Relaxed structures from a DFT study of Ni on Li's site in LiNbO3 (R3c)

They can include metastable forms and reference structures, such as a clean host or a free molecule. Learned potentials proposed many of the starting structures, and made any amorphous part.

A periodic cell (Li15Nb16NiO48, charge +1, atomic moments summing to 2 μB), relaxed in r2SCAN:
80
Lattice="-5.1376 -8.8986 0 -10.2753 0 0 -5.1376 -2.9662 -9.2559" pbc="T T T"
Li -7.724 -7.402 -9.251
Ni -5.138 -2.966 -9.091
Nb -17.931 -10.36 -8.562
Nb -12.879 -10.346 -8.562
Nb -15.417 -5.979 -8.562
Nb -10.272 -5.928 -8.549
O -14.517 -10.557 -7.669
O -9.399 -10.577 -7.715
O -17.292 -8.844 -7.663
O -12.161 -8.84 -7.674
O -14.427 -7.294 -7.663
O -9.275 -7.292 -7.677
O -11.955 -6.122 -7.681
O -6.813 -6.115 -7.682
O -14.733 -4.364 -7.716
O -9.595 -4.383 -7.676
O -6.69 -2.853 -7.714
O -11.85 -2.842 -7.674
Li -10.271 -8.895 -6.953
Li -7.707 -4.451 -6.952
Li -15.411 -8.899 -6.889
Li -12.834 -4.452 -6.95
Nb -12.835 -7.404 -6.226
Nb -7.717 -7.408 -6.227
Nb -10.272 -2.975 -6.226
Nb -5.137 -2.963 -6.187
O -16.088 -10.325 -5.365
O -10.976 -10.324 -5.353
O -13.839 -8.769 -5.365
O -8.711 -8.78 -5.367
O -16.314 -7.597 -5.358
O -11.164 -7.592 -5.35
O -13.524 -5.86 -5.366
O -8.391 -5.867 -5.357
O -11.27 -4.333 -5.357
O -6.119 -4.342 -5.351
O -8.592 -3.15 -5.36
O -13.73 -3.127 -5.347
Li -12.864 -10.376 -4.621
Li -7.691 -10.359 -4.623
Li -15.399 -5.952 -4.621
Li -10.273 -5.928 -4.635
Nb -15.41 -8.895 -3.924
Nb -10.279 -8.891 -3.919
Nb -7.701 -4.455 -3.919
Nb -12.834 -4.44 -3.919
O -6.821 -9.083 -3.062
O -14.728 -7.349 -3.057
O -9.278 -1.365 -3.057
O -11.952 -9.074 -3.035
O -9.595 -7.354 -3.036
O -11.846 -5.807 -3.036
O -6.721 -5.816 -3.027
O -9.383 -4.637 -3.041
O -4.24 -4.631 -3.046
O -12.151 -2.91 -3.03
O -7.023 -2.912 -3.042
O -4.148 -1.358 -3.043
Li -12.854 -7.41 -2.326
Li -7.7 -7.43 -2.329
Li -10.261 -2.96 -2.337
Li -5.136 -2.965 -2.306
Nb -10.275 -5.929 -1.629
Nb -5.121 -5.922 -1.619
Nb -7.709 -1.497 -1.62
Nb -2.583 -1.469 -1.621
O -13.583 -8.861 -0.725
O -8.391 -8.823 -0.746
O -11.276 -7.3 -0.738
O -6.082 -7.332 -0.727
O -13.725 -6.116 -0.738
O -8.593 -6.112 -0.731
O -10.96 -4.38 -0.738
O -5.813 -4.396 -0.732
O -8.711 -2.854 -0.744
O -3.561 -2.834 -0.734
O -6.043 -1.663 -0.726
O -11.162 -1.601 -0.722
Li -7.687 -4.434 0.001
Li -5.132 -0.017 0

A periodic cell (Li15Nb16NiO48, charge +3), relaxed in r2SCAN:
80
Lattice="-5.1376 -8.8986 0 -10.2753 0 0 -5.1376 -2.9662 -9.2559" pbc="T T T"
Li -12.8 -7.348 -9.254
Li -10.24 -3.032 -9.254
Li -7.784 -7.408 -9.25
Ni -5.135 -2.963 -8.992
Nb -17.849 -10.376 -8.614
Nb -12.901 -10.268 -8.611
Nb -15.478 -6.04 -8.609
Nb -10.272 -5.93 -8.538
O -9.453 -10.666 -7.807
O -14.783 -4.271 -7.808
O -6.583 -2.856 -7.805
O -14.458 -10.575 -7.65
O -12.168 -8.819 -7.67
O -9.279 -7.299 -7.675
O -11.96 -6.117 -7.681
O -6.833 -6.128 -7.677
O -9.59 -4.384 -7.675
O -11.824 -2.846 -7.675
O -17.335 -8.882 -7.646
O -14.442 -7.239 -7.645
Li -10.29 -8.885 -6.986
Li -7.712 -4.469 -6.99
Li -12.816 -4.441 -6.988
Li -15.412 -8.899 -6.83
Nb -12.832 -7.374 -6.206
Nb -7.745 -7.423 -6.206
Nb -10.25 -2.992 -6.208
Nb -5.134 -2.963 -6.122
O -16.065 -10.331 -5.373
O -8.745 -8.8 -5.368
O -13.848 -8.746 -5.374
O -16.33 -7.616 -5.368
O -13.525 -5.822 -5.364
O -8.559 -3.172 -5.36
O -11.003 -10.327 -5.346
O -11.175 -7.584 -5.321
O -8.392 -5.879 -5.327
O -6.094 -4.367 -5.335
O -11.259 -4.331 -5.33
O -13.715 -3.095 -5.339
Li -10.273 -5.931 -4.681
Li -12.907 -10.371 -4.633
Li -17.939 -10.325 -4.634
Li -15.382 -5.993 -4.63
Nb -15.409 -8.896 -3.929
Nb -10.307 -8.898 -3.91
Nb -7.682 -4.476 -3.912
Nb -12.825 -4.412 -3.912
O -6.824 -9.094 -3.079
O -14.734 -7.341 -3.073
O -9.267 -1.366 -3.074
O -11.968 -9.064 -2.999
O -9.607 -7.355 -3.021
O -11.841 -5.792 -3.02
O -6.723 -5.832 -2.988
O -9.372 -4.647 -3.019
O -4.222 -4.633 -3.012
O -12.135 -2.9 -2.995
O -7.033 -2.923 -3.014
O -4.155 -1.342 -3.009
Li -7.706 -7.465 -2.395
Li -12.879 -7.388 -2.399
Li -10.231 -2.946 -2.4
Li -5.135 -2.963 -2.278
Nb -10.274 -5.928 -1.691
Nb -5.089 -5.925 -1.629
Nb -7.729 -1.527 -1.629
Nb -2.595 -1.438 -1.627
O -8.382 -8.798 -0.762
O -13.709 -6.134 -0.753
O -8.737 -2.858 -0.758
O -13.731 -8.901 -0.653
O -5.973 -7.441 -0.654
O -11.274 -7.322 -0.748
O -8.574 -6.099 -0.738
O -10.98 -4.37 -0.743
O -5.794 -4.425 -0.717
O -3.55 -2.803 -0.722
O -6.077 -1.67 -0.714
O -11.12 -1.45 -0.648

A periodic cell (Li15Nb16NiO48, charge +3, atomic moments summing to 1.9 μB), relaxed in r2SCAN:
80
Lattice="-5.1376 -8.8986 0 -10.2753 0 0 -5.1376 -2.9662 -9.2559" pbc="T T T"
Li -10.267 -3.012 -9.232
Ni -5.15 -2.992 -9.061
Nb -17.892 -10.357 -8.564
Nb -12.893 -10.298 -8.572
Nb -15.452 -6.062 -8.605
Nb -10.276 -5.932 -8.53
O -14.786 -4.274 -7.842
O -9.415 -10.617 -7.744
O -17.299 -8.848 -7.651
O -12.163 -8.823 -7.666
O -9.267 -7.292 -7.674
O -11.966 -6.119 -7.681
O -6.818 -6.092 -7.687
O -9.596 -4.385 -7.67
O -11.831 -2.837 -7.669
O -6.633 -2.837 -7.745
O -14.484 -10.561 -7.649
O -14.434 -7.264 -7.64
Li -10.266 -8.896 -6.998
Li -12.824 -4.435 -6.997
Li -7.711 -4.448 -6.967
Li -15.412 -8.904 -6.831
Nb -12.835 -7.385 -6.208
Nb -7.728 -7.411 -6.213
Nb -10.257 -2.984 -6.209
Nb -5.134 -2.948 -6.146
O -16.07 -10.326 -5.363
O -13.841 -8.753 -5.364
O -8.724 -8.78 -5.358
O -16.318 -7.604 -5.362
O -13.525 -5.838 -5.362
O -8.572 -3.164 -5.353
O -10.994 -10.319 -5.338
O -11.163 -7.578 -5.326
O -8.384 -5.868 -5.337
O -6.091 -4.352 -5.343
O -11.261 -4.33 -5.33
O -13.721 -3.118 -5.344
Li -17.947 -10.337 -4.67
Li -10.262 -5.916 -4.667
Li -12.896 -10.38 -4.637
Li -15.386 -5.976 -4.634
Nb -15.415 -8.892 -3.921
Nb -10.323 -8.868 -3.937
Nb -7.686 -4.476 -3.913
Nb -12.815 -4.43 -3.916
O -6.834 -9.087 -3.071
O -14.726 -7.348 -3.063
O -9.279 -1.366 -3.053
O -11.963 -9.058 -3.009
O -9.596 -7.363 -3.018
O -11.835 -5.799 -3.022
O -6.715 -5.828 -2.992
O -9.362 -4.656 -3.02
O -4.218 -4.644 -3.009
O -12.135 -2.905 -3.001
O -7.034 -2.914 -3.021
O -4.174 -1.36 -3.038
Li -12.866 -7.39 -2.364
Li -7.706 -7.443 -2.391
Li -10.228 -2.978 -2.42
Li -5.158 -2.987 -2.296
Nb -10.266 -5.955 -1.658
Nb -2.692 -1.453 -1.697
Nb -5.087 -5.92 -1.63
Nb -7.707 -1.513 -1.628
O -8.742 -2.843 -0.754
O -13.67 -8.882 -0.679
O -8.382 -8.833 -0.728
O -5.982 -7.458 -0.673
O -11.278 -7.313 -0.737
O -13.714 -6.127 -0.735
O -8.566 -6.122 -0.74
O -10.971 -4.374 -0.741
O -5.801 -4.432 -0.712
O -3.561 -2.821 -0.733
O -6.06 -1.675 -0.717
O -11.147 -1.464 -0.68
Li -7.669 -4.401 -0.013
Li -2.628 -4.444 0.001

A periodic cell (Li15Nb16NiO48, charge -1), relaxed in r2SCAN:
80
Lattice="-5.1376 -8.8986 0 -10.2753 0 0 -5.1376 -2.9662 -9.2559" pbc="T T T"
Li -15.474 -11.84 -9.226
Li -17.9 -7.365 -9.238
Li -12.824 -7.449 -9.236
Nb -18.139 -10.397 -8.623
Nb -10.273 -5.962 -8.552
Nb -12.859 -10.409 -8.504
Nb -15.385 -5.855 -8.542
O -14.573 -10.547 -7.668
O -12.171 -8.853 -7.65
O -17.334 -8.829 -7.67
O -14.43 -7.259 -7.664
O -11.96 -6.116 -7.672
O -6.799 -6.091 -7.686
O -9.625 -4.395 -7.669
O -11.903 -2.799 -7.68
O -9.301 -7.287 -7.624
O -14.686 -4.377 -7.604
O -9.389 -10.457 -7.472
O -6.788 -2.846 -7.545
Li -15.439 -8.89 -7.018
Li -7.737 -4.481 -6.906
Li -12.818 -4.424 -6.926
Li -10.316 -8.854 -6.844
Nb -7.669 -7.48 -6.281
Nb -10.309 -2.95 -6.261
Nb -12.859 -7.404 -6.233
Nb -5.148 -2.946 -6.22
O -13.84 -8.788 -5.37
O -16.289 -7.595 -5.353
O -8.367 -5.882 -5.374
O -11.301 -4.327 -5.378
O -16.116 -10.321 -5.334
O -10.974 -10.327 -5.292
O -8.695 -8.76 -5.318
O -11.177 -7.598 -5.345
O -13.53 -5.88 -5.338
O -6.12 -4.34 -5.335
O -8.646 -3.156 -5.349
O -13.754 -3.145 -5.292
Li -7.72 -1.501 -4.668
Li -10.282 -5.923 -4.622
Li -5.123 -5.92 -4.601
Li -2.578 -1.482 -4.603
Nb -7.708 -4.532 -3.962
Nb -15.405 -8.908 -3.928
Nb -10.251 -8.889 -3.899
Nb -12.833 -4.431 -3.91
O -14.667 -7.352 -3.098
O -11.829 -5.809 -3.067
O -6.993 -2.947 -3.06
O -9.267 -1.381 -3.067
O -11.94 -9.083 -3.047
O -6.812 -9.057 -3.036
O -9.585 -7.349 -3.015
O -6.684 -5.82 -3.034
O -4.227 -4.655 -3.023
O -9.37 -4.638 -3.046
O -12.143 -2.903 -3.009
O -4.129 -1.359 -3.015
Li -12.754 -7.429 -2.373
Li -7.721 -7.384 -2.294
Li -10.257 -2.989 -2.308
Li -5.088 -3.018 -2.318
Nb -7.631 -1.598 -1.696
Nb -5.05 -6.003 -1.591
Nb -10.3 -5.91 -1.572
Nb -2.552 -1.463 -1.576
O -13.431 -8.895 -0.776
O -6.342 -7.264 -0.769
O -8.432 -8.862 -0.684
O -11.272 -7.278 -0.73
O -8.652 -6.086 -0.669
O -13.599 -5.958 -0.737
O -5.776 -4.446 -0.682
O -10.948 -4.322 -0.742
O -8.693 -2.849 -0.731
O -3.521 -2.838 -0.699
O -6.002 -1.691 -0.746
O -11.123 -1.546 -0.715
Ni -15.177 -8.381 -0.619

A periodic cell (Li15Nb16NiO48, charge -1, atomic moments summing to 2 μB), relaxed in r2SCAN:
80
Lattice="-5.1376 -8.8986 0 -10.2753 0 0 -5.1376 -2.9662 -9.2559" pbc="T T T"
Li -17.981 -7.43 -9.253
Ni -5.138 -2.971 -9.096
Nb -17.928 -10.395 -8.632
Nb -12.867 -10.342 -8.556
Nb -15.392 -6.019 -8.626
Nb -10.276 -5.927 -8.554
O -14.533 -10.557 -7.681
O -9.417 -10.567 -7.696
O -12.141 -8.844 -7.661
O -14.413 -7.335 -7.666
O -9.295 -7.288 -7.673
O -11.958 -6.119 -7.674
O -6.812 -6.097 -7.658
O -14.762 -4.392 -7.658
O -9.585 -4.392 -7.669
O -11.848 -2.867 -7.67
O -6.725 -2.846 -7.698
O -17.337 -8.87 -7.618
Li -12.856 -4.461 -6.961
Li -15.427 -8.915 -6.923
Li -10.251 -8.898 -6.937
Li -7.697 -4.451 -6.941
Nb -7.658 -7.396 -6.299
Nb -5.085 -2.962 -6.252
Nb -12.852 -7.406 -6.23
Nb -10.295 -2.97 -6.244
O -16.1 -10.324 -5.364
O -13.83 -8.786 -5.356
O -16.289 -7.588 -5.351
O -11.181 -7.585 -5.35
O -13.535 -5.865 -5.362
O -8.409 -5.86 -5.356
O -11.274 -4.35 -5.362
O -8.611 -3.126 -5.373
O -10.977 -10.331 -5.346
O -8.709 -8.713 -5.312
O -6.127 -4.284 -5.322
O -13.713 -3.115 -5.326
Li -7.696 -10.328 -4.634
Li -10.263 -5.948 -4.624
Li -5.131 -5.917 -4.633
Li -7.706 -1.5 -4.63
Nb -10.254 -8.936 -3.985
Nb -7.7 -4.493 -3.99
Nb -15.408 -8.89 -3.925
Nb -12.822 -4.428 -3.918
O -6.817 -9.086 -3.057
O -9.295 -1.36 -3.051
O -11.954 -9.054 -3.023
O -14.718 -7.356 -3.047
O -9.619 -7.383 -2.99
O -11.859 -5.818 -3.042
O -6.715 -5.83 -3.036
O -9.403 -4.61 -3.038
O -4.229 -4.635 -3.04
O -12.129 -2.914 -3.02
O -7.066 -2.936 -3
O -4.138 -1.387 -3.04
Li -12.836 -7.397 -2.314
Li -7.707 -7.437 -2.319
Li -10.239 -2.962 -2.306
Li -5.152 -2.983 -2.321
Nb -10.218 -5.921 -1.693
Nb -7.646 -1.481 -1.688
Nb -5.152 -5.917 -1.636
Nb -2.596 -1.476 -1.617
O -13.589 -8.855 -0.719
O -8.401 -8.833 -0.739
O -6.106 -7.345 -0.737
O -11.278 -7.246 -0.688
O -13.758 -6.116 -0.713
O -8.564 -6.096 -0.727
O -10.979 -4.387 -0.715
O -5.819 -4.379 -0.734
O -3.551 -2.853 -0.725
O -8.716 -2.783 -0.693
O -6.009 -1.655 -0.724
O -11.176 -1.601 -0.718
Li -10.275 -8.882 -0.004
Li -7.693 -4.413 -0.01

A periodic cell (Li15Nb16NiO48, atomic moments summing to 1 μB), relaxed in r2SCAN:
80
Lattice="-5.1376 -8.8986 0 -10.2753 0 0 -5.1376 -2.9662 -9.2559" pbc="T T T"
Li -12.822 -7.391 -9.251
Li -7.721 -7.401 -9.246
Ni -5.127 -2.964 -9.105
Nb -17.924 -10.347 -8.58
Nb -12.864 -10.342 -8.557
Nb -15.402 -5.991 -8.575
Nb -10.273 -5.923 -8.553
O -14.529 -10.554 -7.677
O -9.389 -10.571 -7.707
O -17.285 -8.838 -7.654
O -12.145 -8.836 -7.665
O -14.411 -7.316 -7.663
O -9.277 -7.284 -7.674
O -11.949 -6.113 -7.671
O -6.817 -6.098 -7.664
O -14.74 -4.379 -7.682
O -9.591 -4.381 -7.671
O -11.856 -2.844 -7.669
O -6.702 -2.838 -7.698
Li -15.403 -8.901 -6.901
Li -10.258 -8.893 -6.942
Li -12.844 -4.444 -6.944
Li -7.706 -4.435 -6.947
Nb -12.838 -7.4 -6.229
Nb -7.694 -7.385 -6.249
Nb -10.28 -2.959 -6.243
Nb -5.118 -2.958 -6.215
O -16.091 -10.314 -5.364
O -10.965 -10.324 -5.355
O -13.829 -8.77 -5.357
O -8.701 -8.756 -5.36
O -13.525 -5.86 -5.361
O -8.397 -5.851 -5.36
O -11.271 -4.33 -5.363
O -8.6 -3.13 -5.362
O -16.306 -7.582 -5.349
O -11.162 -7.583 -5.349
O -6.116 -4.319 -5.344
O -13.725 -3.118 -5.336
Li -12.844 -10.371 -4.621
Li -7.693 -10.346 -4.625
Li -15.398 -5.929 -4.625
Li -10.271 -5.916 -4.618
Nb -15.406 -8.889 -3.923
Nb -10.26 -8.887 -3.936
Nb -7.7 -4.452 -3.942
Nb -12.823 -4.425 -3.921
O -6.812 -9.077 -3.054
O -14.725 -7.344 -3.052
O -11.943 -9.061 -3.044
O -9.576 -7.365 -3.021
O -11.847 -5.81 -3.04
O -6.718 -5.806 -3.027
O -9.394 -4.627 -3.043
O -4.226 -4.625 -3.04
O -12.136 -2.903 -3.028
O -7.036 -2.914 -3.026
O -9.282 -1.356 -3.048
O -4.143 -1.362 -3.042
Li -12.844 -7.4 -2.309
Li -7.682 -7.419 -2.301
Li -10.245 -2.962 -2.319
Li -5.139 -2.964 -2.305
Nb -10.254 -5.908 -1.641
Nb -5.136 -5.909 -1.633
Nb -7.681 -1.479 -1.638
Nb -2.585 -1.466 -1.615
O -13.582 -8.845 -0.742
O -8.392 -8.823 -0.738
O -11.276 -7.29 -0.732
O -6.104 -7.322 -0.737
O -13.742 -6.111 -0.712
O -8.588 -6.088 -0.712
O -10.976 -4.384 -0.716
O -5.812 -4.378 -0.73
O -8.707 -2.809 -0.712
O -3.555 -2.838 -0.731
O -6.021 -1.653 -0.723
O -11.168 -1.601 -0.715
Li -10.267 -8.89 -0.002

A periodic cell (Li15Nb16NiO48, atomic moments summing to 2.9 μB), relaxed in r2SCAN:
80
Lattice="-5.1376 -8.8986 0 -10.2753 0 0 -5.1376 -2.9662 -9.2559" pbc="T T T"
Li -7.716 -7.417 -9.248
Ni -5.134 -2.973 -9.081
Nb -17.921 -10.399 -8.601
Nb -12.879 -10.341 -8.561
Nb -15.41 -6.017 -8.615
Nb -10.271 -5.923 -8.55
O -14.519 -10.556 -7.668
O -9.417 -10.563 -7.702
O -12.153 -8.843 -7.668
O -14.417 -7.307 -7.664
O -9.285 -7.29 -7.681
O -11.953 -6.119 -7.681
O -6.817 -6.099 -7.659
O -14.758 -4.362 -7.688
O -9.585 -4.388 -7.67
O -11.841 -2.865 -7.671
O -6.706 -2.853 -7.715
O -17.334 -8.868 -7.623
Li -12.854 -4.459 -6.967
Li -15.423 -8.904 -6.9
Li -10.26 -8.894 -6.947
Li -7.697 -4.451 -6.948
Nb -7.679 -7.4 -6.276
Nb -12.845 -7.403 -6.228
Nb -10.28 -2.977 -6.228
Nb -5.106 -2.967 -6.22
O -16.092 -10.328 -5.363
O -13.837 -8.777 -5.364
O -16.295 -7.598 -5.359
O -11.177 -7.588 -5.352
O -13.531 -5.858 -5.367
O -11.266 -4.34 -5.352
O -8.596 -3.145 -5.366
O -10.984 -10.33 -5.346
O -8.721 -8.73 -5.326
O -8.401 -5.865 -5.342
O -6.116 -4.312 -5.326
O -13.716 -3.12 -5.341
Li -7.695 -10.337 -4.632
Li -15.4 -5.94 -4.626
Li -10.268 -5.943 -4.635
Li -7.723 -1.488 -4.624
Nb -10.264 -8.925 -3.965
Nb -7.699 -4.49 -3.963
Nb -15.408 -8.889 -3.922
Nb -12.831 -4.434 -3.918
O -6.82 -9.082 -3.062
O -14.718 -7.351 -3.052
O -9.286 -1.363 -3.06
O -11.959 -9.059 -3.023
O -9.627 -7.379 -2.997
O -11.854 -5.806 -3.043
O -6.716 -5.83 -3.032
O -9.388 -4.62 -3.03
O -4.239 -4.631 -3.045
O -12.141 -2.913 -3.023
O -7.052 -2.926 -3.011
O -4.14 -1.377 -3.046
Li -12.84 -7.404 -2.322
Li -7.713 -7.438 -2.341
Li -10.246 -2.957 -2.323
Li -5.146 -2.974 -2.314
Nb -10.233 -5.926 -1.682
Nb -7.666 -1.492 -1.668
Nb -5.129 -5.922 -1.618
Nb -2.59 -1.472 -1.619
O -13.587 -8.86 -0.71
O -8.398 -8.828 -0.745
O -11.29 -7.253 -0.695
O -6.083 -7.339 -0.727
O -13.741 -6.108 -0.737
O -8.57 -6.109 -0.732
O -10.974 -4.374 -0.72
O -5.821 -4.395 -0.733
O -8.714 -2.806 -0.713
O -3.555 -2.845 -0.73
O -6.019 -1.658 -0.727
O -11.17 -1.592 -0.725
Li -10.274 -8.896 -0.006
Li -7.691 -4.415 -0.009

A periodic cell (Li15Nb16NiO48, charge +2, atomic moments summing to 1 μB), relaxed in r2SCAN:
80
Lattice="-5.1376 -8.8986 0 -10.2753 0 0 -5.1376 -2.9662 -9.2559" pbc="T T T"
Li -7.751 -7.401 -9.254
Ni -5.129 -2.969 -9.028
Nb -17.879 -10.369 -8.606
Nb -12.891 -10.284 -8.61
Nb -15.416 -6.002 -8.54
Nb -10.273 -5.934 -8.545
O -9.445 -10.661 -7.802
O -6.591 -2.863 -7.816
O -14.475 -10.575 -7.662
O -12.154 -8.833 -7.668
O -14.43 -7.307 -7.653
O -9.279 -7.3 -7.678
O -11.957 -6.125 -7.679
O -6.819 -6.133 -7.681
O -14.728 -4.395 -7.674
O -9.592 -4.386 -7.678
O -11.838 -2.846 -7.679
O -17.325 -8.877 -7.648
Li -10.275 -8.906 -6.976
Li -12.82 -4.458 -6.96
Li -7.701 -4.456 -6.995
Li -15.412 -8.911 -6.851
Nb -12.832 -7.393 -6.211
Nb -7.734 -7.413 -6.217
Nb -10.263 -2.986 -6.22
Nb -5.124 -2.976 -6.152
O -16.074 -10.327 -5.373
O -10.981 -10.332 -5.356
O -13.841 -8.762 -5.363
O -8.73 -8.792 -5.369
O -16.325 -7.608 -5.364
O -13.517 -5.848 -5.355
O -8.572 -3.157 -5.369
O -11.17 -7.592 -5.33
O -8.4 -5.875 -5.343
O -11.264 -4.331 -5.344
O -6.119 -4.35 -5.346
O -13.713 -3.099 -5.335
Li -10.279 -5.933 -4.657
Li -12.883 -10.374 -4.63
Li -17.949 -10.333 -4.623
Li -15.392 -5.968 -4.629
Nb -15.407 -8.893 -3.926
Nb -10.291 -8.894 -3.908
Nb -7.699 -4.461 -3.924
Nb -12.834 -4.416 -3.911
O -6.82 -9.086 -3.069
O -14.732 -7.338 -3.068
O -9.276 -1.367 -3.064
O -11.965 -9.07 -3.008
O -9.603 -7.357 -3.027
O -11.848 -5.797 -3.026
O -6.723 -5.811 -3.027
O -9.385 -4.642 -3.031
O -4.234 -4.616 -3.042
O -12.134 -2.902 -2.999
O -7.038 -2.916 -3.021
O -4.147 -1.345 -3.019
Li -12.872 -7.386 -2.384
Li -7.704 -7.438 -2.373
Li -10.24 -2.952 -2.354
Li -5.134 -2.957 -2.291
Nb -10.291 -5.905 -1.66
Nb -5.118 -5.919 -1.625
Nb -7.721 -1.518 -1.627
Nb -2.578 -1.449 -1.615
O -8.391 -8.812 -0.756
O -11.289 -7.32 -0.752
O -13.71 -8.904 -0.669
O -6.077 -7.325 -0.729
O -13.724 -6.127 -0.748
O -8.6 -6.097 -0.729
O -10.968 -4.369 -0.738
O -5.801 -4.386 -0.735
O -8.726 -2.859 -0.745
O -3.546 -2.81 -0.722
O -6.069 -1.656 -0.714
O -11.12 -1.489 -0.662
Li -7.669 -4.404 0
Li -5.114 -0.043 -0.001

A periodic cell (Li15Nb16NiO48, charge +2, atomic moments summing to 2.9 μB), relaxed in r2SCAN:
80
Lattice="-5.1376 -8.8986 0 -10.2753 0 0 -5.1376 -2.9662 -9.2559" pbc="T T T"
Li -7.74 -7.398 -9.251
Li -10.264 -2.999 -9.245
Ni -5.154 -3.004 -9.132
Nb -17.901 -10.357 -8.572
Nb -12.888 -10.304 -8.575
Nb -15.415 -6.015 -8.553
Nb -10.277 -5.934 -8.535
O -9.414 -10.625 -7.755
O -6.641 -2.841 -7.757
O -14.496 -10.563 -7.657
O -17.302 -8.854 -7.65
O -12.152 -8.834 -7.664
O -9.275 -7.295 -7.674
O -11.964 -6.123 -7.68
O -6.817 -6.113 -7.686
O -14.743 -4.367 -7.731
O -9.595 -4.385 -7.673
O -11.843 -2.841 -7.672
O -14.429 -7.307 -7.648
Li -10.265 -8.904 -6.974
Li -12.838 -4.451 -6.971
Li -7.706 -4.445 -6.979
Li -15.41 -8.907 -6.848
Nb -12.833 -7.397 -6.212
Nb -7.721 -7.408 -6.22
Nb -10.269 -2.98 -6.217
Nb -5.128 -2.961 -6.174
O -16.078 -10.323 -5.367
O -10.978 -10.323 -5.355
O -13.837 -8.763 -5.358
O -8.719 -8.78 -5.364
O -16.315 -7.6 -5.36
O -13.523 -5.853 -5.359
O -6.115 -4.341 -5.351
O -8.584 -3.154 -5.358
O -11.164 -7.582 -5.329
O -8.393 -5.868 -5.347
O -11.267 -4.332 -5.343
O -13.724 -3.116 -5.338
Li -12.878 -10.377 -4.635
Li -17.955 -10.341 -4.645
Li -15.393 -5.959 -4.626
Li -10.27 -5.923 -4.648
Nb -15.411 -8.895 -3.921
Nb -10.296 -8.876 -3.926
Nb -7.697 -4.464 -3.925
Nb -12.825 -4.427 -3.916
O -6.826 -9.085 -3.066
O -14.728 -7.348 -3.057
O -9.278 -1.365 -3.054
O -11.958 -9.069 -3.019
O -9.595 -7.365 -3.02
O -11.843 -5.803 -3.028
O -6.715 -5.813 -3.023
O -9.375 -4.647 -3.029
O -4.23 -4.631 -3.034
O -12.137 -2.906 -3.006
O -7.03 -2.913 -3.029
O -4.158 -1.362 -3.036
Li -12.86 -7.39 -2.365
Li -7.695 -7.432 -2.356
Li -10.238 -2.967 -2.363
Li -5.144 -2.979 -2.301
Nb -2.646 -1.458 -1.657
Nb -10.28 -5.922 -1.64
Nb -5.11 -5.915 -1.623
Nb -7.703 -1.518 -1.633
O -13.648 -8.881 -0.694
O -8.388 -8.831 -0.733
O -6.061 -7.36 -0.722
O -11.283 -7.308 -0.74
O -13.728 -6.119 -0.732
O -8.588 -6.109 -0.729
O -10.964 -4.373 -0.736
O -5.807 -4.396 -0.73
O -8.726 -2.847 -0.744
O -3.56 -2.825 -0.729
O -6.053 -1.662 -0.719
O -11.146 -1.518 -0.695
Li -7.676 -4.411 -0.007

A periodic cell (Li15Nb16NiO48, charge -1), relaxed in r2SCAN:
80
Lattice="-5.1376 -8.8986 0 -10.2753 0 0 -5.1376 -2.9662 -9.2559" pbc="T T T"
Li -12.815 -7.433 -9.243
Li -7.7 -7.391 -9.245
Li -10.298 -2.968 -9.24
Nb -10.263 -5.935 -8.569
Nb -18.016 -10.377 -8.535
Nb -12.838 -10.408 -8.526
Nb -15.388 -5.91 -8.53
O -14.533 -10.552 -7.661
O -12.149 -8.852 -7.667
O -17.29 -8.848 -7.66
O -14.422 -7.308 -7.657
O -9.27 -7.291 -7.671
O -11.942 -6.13 -7.676
O -6.805 -6.106 -7.67
O -9.602 -4.387 -7.669
O -11.871 -2.846 -7.664
O -9.376 -10.518 -7.607
O -14.694 -4.429 -7.597
O -6.768 -2.858 -7.596
Li -15.413 -8.899 -6.88
Li -10.275 -8.871 -6.919
Li -12.815 -4.469 -6.919
Li -7.728 -4.471 -6.918
Nb -5.138 -2.967 -6.258
Nb -12.853 -7.419 -6.234
Nb -7.696 -7.422 -6.234
Nb -10.276 -2.955 -6.236
O -8.714 -8.775 -5.362
O -11.169 -7.595 -5.351
O -13.51 -5.862 -5.364
O -8.389 -5.876 -5.358
O -11.268 -4.329 -5.356
O -8.602 -3.16 -5.352
O -16.081 -10.322 -5.338
O -10.968 -10.335 -5.34
O -13.839 -8.77 -5.34
O -16.309 -7.602 -5.343
O -6.119 -4.334 -5.341
O -13.744 -3.13 -5.335
Li -7.699 -10.361 -4.635
Li -15.394 -5.946 -4.638
Li -10.274 -5.932 -4.604
Li -7.725 -1.486 -4.63
Nb -10.281 -8.905 -3.923
Nb -7.694 -4.456 -3.923
Nb -12.838 -4.431 -3.922
Nb -15.412 -8.898 -3.831
O -11.964 -9.082 -3.051
O -6.921 -9.046 -3.144
O -14.654 -7.277 -3.143
O -6.711 -5.827 -3.051
O -9.254 -1.456 -3.12
O -9.61 -7.361 -3.036
O -11.849 -5.796 -3.036
O -9.371 -4.65 -3.039
O -4.236 -4.603 -3.035
O -12.144 -2.894 -3.05
O -7.002 -2.928 -3.026
O -4.166 -1.367 -3.024
Li -12.799 -7.408 -2.303
Li -7.747 -7.379 -2.303
Li -10.28 -3.018 -2.297
Li -5.127 -2.968 -2.281
Nb -10.281 -5.934 -1.581
Nb -5.104 -5.948 -1.644
Nb -7.723 -1.506 -1.631
Nb -2.56 -1.437 -1.637
Ni -15.463 -8.879 -1.039
O -13.533 -8.804 -0.776
O -6.205 -7.286 -0.772
O -11.115 -1.716 -0.767
O -8.404 -8.83 -0.71
O -11.271 -7.307 -0.726
O -13.723 -6.106 -0.714
O -8.609 -6.105 -0.71
O -10.965 -4.396 -0.719
O -5.79 -4.406 -0.723
O -8.692 -2.864 -0.713
O -3.545 -2.809 -0.712
O -6.055 -1.664 -0.714
